Relaxed structures: YScAg4

One point defect at a time was put into YScAg4: Ag vacancy (next to 5 Ag, 2 Sc and 3 Y); Sc-on-Ag antisite (next to 5 Ag, 3 Sc and 2 Y). The perfect cell has 36 atoms. Its lattice was held, and the atoms relaxed.

YScAg4 (Cmmm), relaxed in r2SCAN+D3(BJ)-ATM:
{"group": "Cmmm", "cell": {"a": 5.119, "b": 9.028, "c": 5.102}, "sites": [["Ag", "4i", 0, 0.3339, 0], ["Ag", "4j", 0, 0.1731, 0.5], ["Sc", "2c", 0, 0.5, 0.5], ["Y", "2a", 0, 0, 0]]}

A neutral Ag vacancy (next to 5 Ag, 2 Sc and 3 Y) in YScAg4 (Cmmm), 36-atom cell, relaxed in r2SCAN:
{"group": "Imm2", "cell": {"a": 10.256, "b": 15.434, "c": 9.055}, "sites": [["Ag", "2a", 0, 0, 0.8276], ["Ag", "2b", 0, 0.5, 0.3325], ["Ag", "2b", 0, 0.5, 0.6658], ["Ag", "4c", 0.247, 0.5, 0.8241], ["Ag", "4c", 0.248, 0, 0.67], ["Ag", "4d", 0, 0.165, 0.6661], ["Ag", "4d", 0, 0.171, 0.3362], ["Ag", "4d", 0, 0.3282, 0.8378], ["Ag", "4d", 0, 0.3325, 0.1651], ["Ag", "8e", 0.2492, 0.1668, 0.8281], ["Ag", "8e", 0.2499, 0.1661, 0.1751], ["Sc", "4c", 0.249, 0, 0.9989], ["Sc", "8e", 0.2499, 0.1671, 0.5003], ["Y", "2a", 0, 0, 0.48], ["Y", "2b", 0, 0.5, 0.9988], ["Y", "4d", 0, 0.1588, 0.0072], ["Y", "4d", 0, 0.3342, 0.5023]]}

A neutral Ag vacancy (next to 5 Ag, 2 Sc and 3 Y) in YScAg4 (Cmmm), 36-atom cell, relaxed in PBEsol:
{"group": "Imm2", "cell": {"a": 10.156, "b": 15.276, "c": 8.947}, "sites": [["Ag", "2a", 0, 0, 0.1746], ["Ag", "2b", 0, 0.5, 0.3341], ["Ag", "2b", 0, 0.5, 0.6678], ["Ag", "4c", 0.2473, 0.5, 0.1756], ["Ag", "4c", 0.2484, 0, 0.33], ["Ag", "4d", 0, 0.1652, 0.3337], ["Ag", "4d", 0, 0.1708, 0.6638], ["Ag", "4d", 0, 0.3282, 0.1624], ["Ag", "4d", 0, 0.3323, 0.8348], ["Ag", "8e", 0.2491, 0.1667, 0.1715], ["Ag", "8e", 0.2499, 0.3336, 0.3251], ["Sc", "4c", 0.2489, 0, 0.001], ["Sc", "8e", 0.2499, 0.3329, 0.9996], ["Y", "2a", 0, 0, 0.5193], ["Y", "2b", 0, 0.5, 0.0014], ["Y", "4d", 0, 0.1584, 0.9928], ["Y", "4d", 0, 0.3342, 0.498]]}

A neutral Sc-on-Ag antisite (next to 5 Ag, 3 Sc and 2 Y) in YScAg4 (Cmmm), 36-atom cell, relaxed in r2SCAN:
{"group": "Imm2", "cell": {"a": 10.256, "b": 15.434, "c": 9.055}, "sites": [["Ag", "2a", 0, 0, 0.5767], ["Ag", "2a", 0, 0, 0.9251], ["Ag", "2b", 0, 0.5, 0.4059], ["Ag", "4c", 0.246, 0, 0.0833], ["Ag", "4c", 0.2468, 0, 0.4155], ["Ag", "4d", 0, 0.1636, 0.425], ["Ag", "4d", 0, 0.1644, 0.0795], ["Ag", "4d", 0, 0.3286, 0.9236], ["Ag", "4d", 0, 0.3291, 0.576], ["Ag", "8e", 0.2445, 0.3363, 0.088], ["Ag", "8e", 0.2485, 0.1684, 0.9197], ["Sc", "2a", 0, 0, 0.2492], ["Sc", "2b", 0, 0.5, 0.049], ["Sc", "2b", 0, 0.5, 0.7205], ["Sc", "4d", 0, 0.1647, 0.7494], ["Sc", "4d", 0, 0.3287, 0.2571], ["Y", "4c", 0.2451, 0, 0.7555], ["Y", "8e", 0.2483, 0.334, 0.7532]]}

A neutral Sc-on-Ag antisite (next to 5 Ag, 3 Sc and 2 Y) in YScAg4 (Cmmm), 36-atom cell, relaxed in PBEsol:
{"group": "Imm2", "cell": {"a": 10.156, "b": 15.276, "c": 8.947}, "sites": [["Ag", "2a", 0, 0, 0.5914], ["Ag", "2b", 0, 0.5, 0.0756], ["Ag", "2b", 0, 0.5, 0.4228], ["Ag", "4c", 0.2464, 0.5, 0.5844], ["Ag", "4c", 0.2465, 0.5, 0.9167], ["Ag", "4d", 0, 0.1705, 0.4234], ["Ag", "4d", 0, 0.1715, 0.077], ["Ag", "4d", 0, 0.3356, 0.9205], ["Ag", "4d", 0, 0.3361, 0.5752], ["Ag", "8e", 0.2449, 0.1638, 0.9128], ["Ag", "8e", 0.2486, 0.3318, 0.0805], ["Sc", "2a", 0, 0, 0.2761], ["Sc", "2a", 0, 0, 0.9493], ["Sc", "2b", 0, 0.5, 0.7508], ["Sc", "4d", 0, 0.171, 0.7432], ["Sc", "4d", 0, 0.3355, 0.2505], ["Y", "4c", 0.2458, 0.5, 0.2448], ["Y", "8e", 0.2487, 0.1662, 0.2473]]}

A neutral Sc-on-Ag antisite (next to 5 Ag, 3 Sc and 2 Y) in YScAg4 (Cmmm), 36-atom cell, relaxed in r2SCAN+D3(BJ)-ATM:
{"group": "Imm2", "cell": {"a": 10.204, "b": 15.356, "c": 9.028}, "sites": [["Ag", "2a", 0, 0, 0.5769], ["Ag", "2a", 0, 0, 0.9249], ["Ag", "2b", 0, 0.5, 0.4069], ["Ag", "4c", 0.2462, 0, 0.083], ["Ag", "4c", 0.2466, 0, 0.4155], ["Ag", "4d", 0, 0.1637, 0.425], ["Ag", "4d", 0, 0.1644, 0.0795], ["Ag", "4d", 0, 0.3286, 0.9234], ["Ag", "4d", 0, 0.3293, 0.5761], ["Ag", "8e", 0.2447, 0.3362, 0.0877], ["Ag", "8e", 0.2485, 0.1683, 0.9198], ["Sc", "2a", 0, 0, 0.2491], ["Sc", "2b", 0, 0.5, 0.0495], ["Sc", "2b", 0, 0.5, 0.7218], ["Sc", "4d", 0, 0.1646, 0.7494], ["Sc", "4d", 0, 0.3288, 0.2571], ["Y", "4c", 0.2454, 0, 0.7553], ["Y", "8e", 0.2484, 0.334, 0.7531]]}
